Relaxed structures: MnCoGe

In MnCoGe, every Mn atom was replaced by Ti, Cr or Re. Each began in the structure of MnCoGe, and the atoms and the lattice relaxed within its symmetry.

MnCoGe (P63/mmc), spin-polarized, relaxed in BEEF-vdW (VASP):
{"group": "P6_3/mmc", "cell": {"a": 4.095, "c": 5.148}, "sites": [["Co", "2c", "1/3", "2/3", 0.25], ["Ge", "2d", "1/3", "2/3", 0.75], ["Mn", "2a", 0, 0, 0]]}

MnCoGe (P63/mmc), spin-polarized, relaxed in HISS (our DFT code):
{"group": "P6_3/mmc", "cell": {"a": 4.097, "c": 5.525}, "sites": [["Co", "2c", "1/3", "2/3", 0.25], ["Ge", "2d", "1/3", "2/3", 0.75], ["Mn", "2a", 0, 0, 0]]}

TiCoGe (P63/mmc), unstable to distortion according to a learned potential, relaxed in BEEF-vdW (VASP):
{"group": "P6_3/mmc", "cell": {"a": 4.168, "c": 5.399}, "sites": [["Co", "2c", "1/3", "2/3", 0.25], ["Ge", "2d", "1/3", "2/3", 0.75], ["Ti", "2a", 0, 0, 0]]}

TiCoGe (P63/mmc), unstable to distortion according to a learned potential, relaxed in HSE06 (our DFT code) (doubtful: a missing or small moment may come from starting with too little spin, or none):
{"group": "P6_3/mmc", "cell": {"a": 4.164, "c": 5.195}, "sites": [["Co", "2c", "1/3", "2/3", 0.25], ["Ge", "2d", "1/3", "2/3", 0.75], ["Ti", "2a", 0, 0, 0]]}

TiCoGe (P63/mmc), unstable to distortion according to a learned potential, relaxed in HISS (our DFT code) (doubtful: a missing or small moment may come from starting with too little spin, or none):
{"group": "P6_3/mmc", "cell": {"a": 4.156, "c": 5.141}, "sites": [["Co", "2c", "1/3", "2/3", 0.25], ["Ge", "2d", "1/3", "2/3", 0.75], ["Ti", "2a", 0, 0, 0]]}

CrCoGe (P63/mmc), spin-polarized, relaxed in HISS (our DFT code) (doubtful):
{"group": "P6_3/mmc", "cell": {"a": 4.046, "c": 5.895}, "sites": [["Co", "2c", "1/3", "2/3", 0.25], ["Cr", "2a", 0, 0, 0], ["Ge", "2d", "1/3", "2/3", 0.75]]}

ReCoGe (P63/mmc), unstable to distortion according to a learned potential, relaxed in r2SCAN (our DFT code):
{"group": "P6_3/mmc", "cell": {"a": 4.128, "c": 5.205}, "sites": [["Co", "2c", "1/3", "2/3", 0.25], ["Ge", "2d", "1/3", "2/3", 0.75], ["Re", "2a", 0, 0, 0]]}

ReCoGe (P63/mmc), unstable to distortion according to a learned potential, relaxed in PBEsol (our DFT code):
{"group": "P6_3/mmc", "cell": {"a": 4.113, "c": 5.203}, "sites": [["Co", "2c", "1/3", "2/3", 0.25], ["Ge", "2d", "1/3", "2/3", 0.75], ["Re", "2a", 0, 0, 0]]}

ReCoGe (P63/mmc), unstable to distortion according to a learned potential, relaxed in HSE06 (our DFT code):
{"group": "P6_3/mmc", "cell": {"a": 4.112, "c": 5.18}, "sites": [["Co", "2c", "1/3", "2/3", 0.25], ["Ge", "2d", "1/3", "2/3", 0.75], ["Re", "2a", 0, 0, 0]]}

ReCoGe (P63/mmc), unstable to distortion according to a learned potential, relaxed in HISS (our DFT code):
{"group": "P6_3/mmc", "cell": {"a": 4.089, "c": 5.151}, "sites": [["Co", "2c", "1/3", "2/3", 0.25], ["Ge", "2d", "1/3", "2/3", 0.75], ["Re", "2a", 0, 0, 0]]}

TiCoGe (P63/mmc), held on the lattice of MnCoGe, spin-polarized, relaxed in r2SCAN (our DFT code):
{"group": "P6_3/mmc", "cell": {"a": 4.068, "c": 5.323}, "sites": [["Co", "2c", "1/3", "2/3", 0.25], ["Ge", "2d", "1/3", "2/3", 0.75], ["Ti", "2a", 0, 0, 0]]}

TiCoGe (P63/mmc), held on the lattice of MnCoGe, spin-polarized, relaxed in PBEsol (our DFT code):
{"group": "P6_3/mmc", "cell": {"a": 4.02, "c": 5.018}, "sites": [["Co", "2c", "1/3", "2/3", 0.25], ["Ge", "2d", "1/3", "2/3", 0.75], ["Ti", "2a", 0, 0, 0]]}

TiCoGe (P63/mmc), held on the lattice of MnCoGe, spin-polarized, relaxed in HSE06 (our DFT code) (doubtful):
{"group": "P6_3/mmc", "cell": {"a": 4.104, "c": 5.464}, "sites": [["Co", "2c", "1/3", "2/3", 0.25], ["Ge", "2d", "1/3", "2/3", 0.75], ["Ti", "2a", 0, 0, 0]]}

TiCoGe (P63/mmc), held on the lattice of MnCoGe, spin-polarized, relaxed in HISS (our DFT code) (doubtful):
{"group": "P6_3/mmc", "cell": {"a": 4.097, "c": 5.525}, "sites": [["Co", "2c", "1/3", "2/3", 0.25], ["Ge", "2d", "1/3", "2/3", 0.75], ["Ti", "2a", 0, 0, 0]]}
